Relaxed structures: ZnAl2O4

In ZnAl2O4, a fraction x of the Zn atoms was replaced by Mg. Every composition used one cell of 14 atoms with 2 of these sites, and the atoms and the lattice relaxed.

MgAl2O4 (Fd-3m), relaxed in PBE (VASP):
{"group": "Fd-3m", "origin": 2, "cell": {"a": 8.166}, "sites": [["Al", "16d", 0, 0, 0.5], ["Mg", "8a", 0.125, 0.125, 0.125], ["O", "32e", 0.0135, 0.0135, 0.7365]]}
